Relaxed structures from a DFT study of P on As's site in AlAs (F-43m); neutral

They can include metastable forms, forms that only their symmetry keeps from distorting, and reference structures, such as a clean host or a free molecule. Many lattices were held, and may come from another functional.

A supercell with the defect (32 Al, 31 As and 1 P atoms), relaxed in r2SCAN:
64
Lattice="0 11.3537 0 -11.3537 0 0 0 0 11.3537" pbc="T T T"
Al -11.318 0.036 0.035
Al -5.679 0.001 0
Al -8.55 2.803 0.035
Al -2.836 2.839 0
Al -5.682 5.672 0.001
Al 0.001 5.675 0
Al -8.515 8.518 0
Al -2.832 8.521 0.001
P -9.935 1.419 1.42
As -4.258 1.419 1.42
As -7.109 4.245 1.418
As -1.408 4.245 1.421
As -9.935 7.096 1.42
As -4.258 7.096 1.42
As -7.109 9.946 1.421
As -1.408 9.946 1.418
Al -8.55 0.036 2.802
Al -2.836 0.001 2.838
Al -11.318 2.803 2.802
Al -5.679 2.839 2.838
Al -8.515 5.675 2.838
Al -2.832 5.672 2.837
Al -5.682 8.521 2.837
Al 0.001 8.518 2.838
As -7.108 1.418 4.246
As -1.408 1.42 4.246
As -9.936 4.245 4.246
As -9.934 9.946 4.246
As -4.258 4.256 4.257
As -7.098 7.096 4.257
As -1.419 7.095 4.257
As -4.258 9.935 4.257
Al -5.682 0.001 5.671
Al 0.001 0.001 5.674
Al -8.515 2.839 5.674
Al -2.832 2.838 5.671
Al -11.352 5.672 5.671
Al -5.677 5.677 5.676
Al -8.516 8.521 5.671
Al -2.838 8.516 5.676
As -9.935 1.419 7.096
As -4.258 1.419 7.096
As -7.098 4.256 7.097
As -1.419 4.256 7.096
As -9.935 7.096 7.097
As -4.258 7.096 7.097
As -7.098 9.935 7.096
As -1.419 9.935 7.097
Al -8.515 0.001 8.517
Al -2.832 0.001 8.52
Al -5.682 2.838 8.52
Al 0.001 2.839 8.517
Al -8.516 5.672 8.52
Al -2.838 5.677 8.515
Al -11.352 8.521 8.52
Al -5.677 8.516 8.515
As -7.108 1.42 9.947
As -1.408 1.418 9.947
As -9.934 4.245 9.947
As -4.258 4.256 9.936
As -7.098 7.095 9.936
As -1.419 7.096 9.936
As -9.936 9.946 9.947
As -4.258 9.935 9.936

A supercell with the defect (108 Al, 107 As and 1 P atoms), relaxed in r2SCAN:
216
Lattice="0 17.0306 0 -17.0306 0 0 0 0 17.0306" pbc="T T T"
Al -16.994 0.037 0.037
Al -11.357 0 0
Al -5.676 0.001 0.001
Al -14.229 2.802 0.037
Al -8.516 2.838 0.001
Al -2.835 2.839 0
Al -11.363 5.668 0.001
Al -5.676 5.676 0
Al 0 5.674 0
Al -14.193 8.515 0.001
Al -8.518 8.513 0.001
Al -2.837 8.514 0
Al -11.355 11.355 0
Al -5.674 11.356 0.001
Al 0.001 11.354 0.001
Al -14.192 14.195 0
Al -8.516 14.193 0
Al -2.829 14.201 0.001
P -15.612 1.419 1.419
As -9.936 1.419 1.419
As -4.256 1.419 1.419
As -12.787 4.244 1.419
As -1.405 4.244 1.42
As -7.096 4.257 1.419
As -15.612 7.094 1.419
As -9.94 7.09 1.418
As -4.252 7.09 1.42
As -12.774 9.934 1.419
As -7.096 9.934 1.419
As -1.419 9.934 1.419
As -15.612 12.775 1.419
As -9.94 12.778 1.42
As -4.252 12.778 1.418
As -12.787 15.625 1.42
As -7.096 15.612 1.419
As -1.405 15.625 1.418
Al -14.229 0.037 2.801
Al -8.516 0.001 2.837
Al -2.835 0 2.839
Al -16.993 2.802 2.801
Al -11.356 2.839 2.839
Al -5.676 2.838 2.837
Al -14.192 5.674 2.838
Al -8.516 5.676 2.838
Al -2.829 5.668 2.837
Al -11.355 8.514 2.838
Al -5.674 8.513 2.837
Al 0.001 8.515 2.837
Al -14.193 11.355 2.837
Al -8.518 11.356 2.837
Al -2.837 11.355 2.838
Al -11.363 14.201 2.837
Al -5.676 14.193 2.838
Al 0 14.195 2.839
As -12.787 1.418 4.244
As -1.405 1.42 4.244
As -15.612 4.244 4.244
As -15.61 15.625 4.244
As -7.096 1.419 4.257
As -9.936 4.257 4.257
As -4.256 4.256 4.256
As -12.774 7.095 4.257
As -7.096 7.095 4.257
As -1.418 7.094 4.256
As -15.612 9.934 4.257
As -9.935 9.935 4.257
As -4.257 9.934 4.257
As -12.775 12.775 4.256
As -7.096 12.774 4.257
As -1.419 12.774 4.257
As -9.937 15.613 4.256
As -4.257 15.612 4.257
Al -11.363 0.001 5.668
Al -5.676 0.001 5.676
Al 0 0 5.674
Al -14.192 2.839 5.674
Al -8.516 2.838 5.676
Al -2.829 2.838 5.668
Al -11.354 5.677 5.677
Al -5.676 5.676 5.675
Al 0.001 5.668 5.667
Al -14.193 8.514 5.676
Al -8.515 8.515 5.676
Al -2.837 8.514 5.675
Al -11.355 11.355 5.676
Al -5.677 11.354 5.676
Al 0.001 11.355 5.676
Al -14.193 14.201 5.668
Al -8.516 14.193 5.676
Al -2.838 14.193 5.677
As -15.612 1.419 7.094
As -9.94 1.418 7.091
As -4.252 1.42 7.091
As -12.774 4.257 7.095
As -7.096 4.257 7.095
As -1.418 4.256 7.094
As -15.613 7.09 7.091
As -9.935 7.096 7.096
As -4.257 7.095 7.096
As -12.774 9.935 7.095
As -7.096 9.934 7.096
As -1.418 9.934 7.095
As -15.61 12.778 7.091
As -9.935 12.773 7.096
As -4.258 12.773 7.096
As -12.775 15.613 7.094
As -7.096 15.612 7.095
As -1.419 15.612 7.095
Al -14.193 0.001 8.515
Al -8.518 0.001 8.513
Al -2.837 0.001 8.514
Al -11.355 2.838 8.514
Al -5.674 2.838 8.513
Al 0.001 2.838 8.515
Al -14.193 5.676 8.514
Al -8.515 5.676 8.515
Al -2.837 5.676 8.514
Al -11.354 8.515 8.515
Al -5.676 8.515 8.515
Al 0.001 8.513 8.513
Al -14.193 11.356 8.513
Al -8.515 11.354 8.515
Al -2.838 11.354 8.515
Al -11.355 14.193 8.514
Al -5.677 14.193 8.515
Al 0.001 14.193 8.514
As -12.774 1.419 9.935
As -7.096 1.419 9.935
As -1.419 1.419 9.935
As -15.611 4.257 9.935
As -9.935 4.257 9.935
As -4.257 4.257 9.934
As -12.774 7.095 9.935
As -7.096 7.096 9.935
As -1.418 7.095 9.934
As -15.611 9.934 9.935
As -9.935 9.934 9.935
As -4.257 9.934 9.935
As -12.774 12.774 9.935
As -7.096 12.773 9.935
As -1.418 12.774 9.935
As -15.612 15.612 9.935
As -9.935 15.612 9.935
As -4.257 15.612 9.935
Al -11.355 0.001 11.355
Al -5.674 0.001 11.356
Al 0.001 0.001 11.354
Al -14.193 2.838 11.354
Al -8.518 2.838 11.356
Al -2.837 2.838 11.355
Al -11.355 5.676 11.355
Al -5.677 5.676 11.354
Al 0.001 5.676 11.355
Al -14.193 8.513 11.356
Al -8.516 8.515 11.354
Al -2.838 8.515 11.354
Al -11.354 11.354 11.354
Al -5.676 11.354 11.354
Al 0.001 11.356 11.356
Al -14.193 14.193 11.355
Al -8.515 14.193 11.354
Al -2.837 14.194 11.355
As -15.611 1.419 12.775
As -9.94 1.42 12.779
As -4.252 1.418 12.779
As -12.775 4.256 12.775
As -7.096 4.257 12.774
As -1.419 4.257 12.774
As -15.611 7.09 12.779
As -9.935 7.095 12.774
As -4.258 7.096 12.773
As -12.774 9.934 12.774
As -7.096 9.934 12.773
As -1.418 9.935 12.774
As -15.613 12.778 12.779
As -9.935 12.773 12.773
As -4.257 12.773 12.774
As -12.774 15.612 12.774
As -7.096 15.612 12.774
As -1.418 15.613 12.775
Al -14.192 0 14.195
Al -8.516 0.001 14.193
Al -2.829 0.001 14.201
Al -11.363 2.838 14.201
Al -5.676 2.838 14.193
Al 0 2.839 14.195
Al -14.193 5.668 14.201
Al -8.516 5.676 14.193
Al -2.838 5.677 14.192
Al -11.355 8.514 14.193
Al -5.677 8.515 14.193
Al 0.001 8.514 14.193
Al -14.193 11.355 14.193
Al -8.515 11.354 14.193
Al -2.837 11.355 14.193
Al -11.354 14.193 14.192
Al -5.676 14.193 14.193
Al 0.001 14.202 14.201
As -12.787 1.42 15.625
As -7.096 1.419 15.612
As -1.405 1.418 15.625
As -15.611 4.244 15.625
As -9.937 4.256 15.613
As -4.257 4.257 15.612
As -12.775 7.094 15.613
As -7.096 7.095 15.612
As -1.419 7.095 15.612
As -15.612 9.934 15.612
As -9.936 9.934 15.612
As -4.257 9.935 15.612
As -12.774 12.774 15.612
As -7.096 12.774 15.612
As -1.418 12.775 15.613
As -15.612 15.625 15.625
As -9.936 15.612 15.612
As -4.256 15.613 15.613

A supercell with the defect (32 Al, 31 As and 1 P atoms), relaxed in HSE06 with r2SCAN's correction to the forces for the k-mesh:
64
Lattice="0 11.3524 0 -11.3524 0 0 0 0 11.3524" pbc="T T T"
Al -11.316 0.036 0.035
Al -5.678 0.001 0
Al -8.55 2.803 0.035
Al -2.835 2.838 0
Al -5.681 5.671 0.001
Al 0.001 5.675 0
Al -8.514 8.517 0
Al -2.832 8.52 0.001
P -9.934 1.419 1.419
As -4.258 1.419 1.42
As -7.108 4.245 1.418
As -1.407 4.245 1.421
As -9.934 7.095 1.42
As -4.258 7.095 1.42
As -7.108 9.945 1.421
As -1.407 9.945 1.418
Al -8.55 0.036 2.802
Al -2.836 0.001 2.837
Al -11.316 2.803 2.802
Al -5.678 2.838 2.837
Al -8.514 5.675 2.837
Al -2.832 5.671 2.837
Al -5.681 8.52 2.837
Al 0.001 8.517 2.837
As -7.108 1.417 4.246
As -1.407 1.42 4.246
As -9.935 4.245 4.246
As -9.933 9.945 4.246
As -4.257 4.256 4.257
As -7.097 7.095 4.257
As -1.419 7.095 4.257
As -4.258 9.934 4.257
Al -5.681 0.002 5.67
Al 0.001 0.001 5.674
Al -8.514 2.838 5.674
Al -2.832 2.837 5.67
Al -11.351 5.671 5.67
Al -5.676 5.677 5.676
Al -8.515 8.52 5.67
Al -2.838 8.515 5.676
As -9.934 1.419 7.096
As -4.258 1.419 7.096
As -7.097 4.256 7.096
As -1.419 4.256 7.096
As -9.934 7.095 7.096
As -4.258 7.095 7.096
As -7.097 9.934 7.096
As -1.419 9.934 7.096
Al -8.514 0.001 8.516
Al -2.832 0.002 8.519
Al -5.681 2.838 8.519
Al 0.001 2.838 8.516
Al -8.515 5.671 8.519
Al -2.838 5.677 8.514
Al -11.351 8.52 8.519
Al -5.676 8.515 8.514
As -7.108 1.42 9.946
As -1.407 1.417 9.946
As -9.933 4.245 9.946
As -4.258 4.256 9.935
As -7.097 7.095 9.935
As -1.419 7.095 9.935
As -9.935 9.945 9.946
As -4.257 9.934 9.935

A supercell with the defect (32 Al, 31 As and 1 P atoms), relaxed in PBEsol with r2SCAN's correction to the forces for the k-mesh:
64
Lattice="0 11.3638 0 -11.3638 0 0 0 0 11.3638" pbc="T T T"
Al -11.326 0.038 0.037
Al -5.684 0.001 0
Al -8.56 2.804 0.037
Al -2.838 2.841 0
Al -5.687 5.676 0.001
Al 0.001 5.68 0
Al -8.523 8.526 0
Al -2.835 8.529 0.001
P -9.944 1.42 1.421
As -4.262 1.42 1.421
As -7.116 4.248 1.419
As -1.408 4.248 1.423
As -9.944 7.102 1.421
As -4.262 7.102 1.421
As -7.116 9.956 1.423
As -1.408 9.956 1.419
Al -8.56 0.038 2.803
Al -2.838 0.001 2.84
Al -11.326 2.804 2.803
Al -5.684 2.841 2.84
Al -8.523 5.68 2.84
Al -2.835 5.676 2.839
Al -5.687 8.529 2.839
Al 0.001 8.526 2.84
As -7.116 1.418 4.249
As -1.408 1.422 4.249
As -9.946 4.248 4.249
As -9.942 9.956 4.249
As -4.262 4.26 4.261
As -7.104 7.102 4.261
As -1.42 7.102 4.261
As -4.262 9.944 4.261
Al -5.687 0.002 5.675
Al 0.001 0.001 5.679
Al -8.523 2.841 5.679
Al -2.835 2.84 5.676
Al -11.362 5.676 5.675
Al -5.682 5.682 5.681
Al -8.523 8.529 5.676
Al -2.84 8.523 5.681
As -9.944 1.42 7.103
As -4.262 1.42 7.103
As -7.104 4.26 7.103
As -1.42 4.26 7.103
As -9.944 7.102 7.103
As -4.262 7.102 7.103
As -7.104 9.944 7.103
As -1.42 9.944 7.103
Al -8.523 0.001 8.525
Al -2.835 0.002 8.528
Al -5.687 2.84 8.528
Al 0.001 2.841 8.525
Al -8.524 5.676 8.528
Al -2.84 5.682 8.522
Al -11.362 8.529 8.528
Al -5.682 8.523 8.523
As -4.262 4.26 9.945
As -7.104 7.102 9.945
As -1.42 7.102 9.945
As -4.262 9.944 9.945
As -7.116 1.422 9.957
As -1.408 1.418 9.957
As -9.942 4.248 9.957
As -9.946 9.956 9.957
